Computed properties of TaWMoP3 (P3m1)

The starting structure is that of MoP (P-6m2), with 1/3 of the Mo replaced by W and 1/3 of the Mo replaced by Ta in one ordered arrangement.

We optimised the atoms and lattice with plane-wave LDA in GPAW, keeping the symmetry. For comparison we relaxed it with the machine-learned potential PET-MAD-S 1.6.

Computing times, on virtual CPUs of a shared server
Method | k-points | One run
LDA (GPAW) | 14×14×4 | 2.7 min on 4 CPUs
rSCAN (Quantum ESPRESSO) | 14×14×4 | not given
PET-MAD-S 1.6 | n/a | under 1 s on 1 CPU
One run is the wall time to compute the 6-atom cell from scratch, at fixed geometry with those k-points, plus any analysis of its bands, orbitals and charges, which differs between methods.

The density of states is a broadened average over interpolated bands, and can be 20% or more from the value at the Fermi level itself. The formation energy's elemental references include orthorhombic P. The k-mesh alone can make changes of about 3% in the density of states, so its trend here is hardly resolved. A review of the runs doubts the density of states from LDA (GPAW) and rSCAN (Quantum ESPRESSO), as the k-mesh, or the interpolation on it, may be too coarse.

Method | Formation energy (eV/atom) | Volume per atom (Å³) | Bulk modulus (GPa) | Density of states at E_F (states/eV per atom)
LDA | −0.771 | 14.36 | n/a | 0.44
PET-MAD-S 1.6 | −0.683 | 14.88 | 203 | n/a

It has no band gap in LDA, and the states at the Fermi level are mainly Mo d, Ta d and W d.

At 0 K, PET-MAD-S 1.6 finds no imaginary vibration in a supercell of 24 atoms.

data_TaWMoP3
_symmetry_space_group_name_H-M 'P3m1'
_symmetry_Int_Tables_number 156
_cell_length_a 3.214
_cell_length_b 3.214
_cell_length_c 9.63
_cell_angle_alpha 90
_cell_angle_beta 90
_cell_angle_gamma 120
loop_
_atom_site_label
_atom_site_fract_x
_atom_site_fract_y
_atom_site_fract_z
P1 0.3333 0.6667 0.8392
P2 0.3333 0.6667 0.4939
P3 0.3333 0.6667 0.1672
Mo1 0 0 0.3297
Ta1 0 0 0.6661
W1 0 0 0.004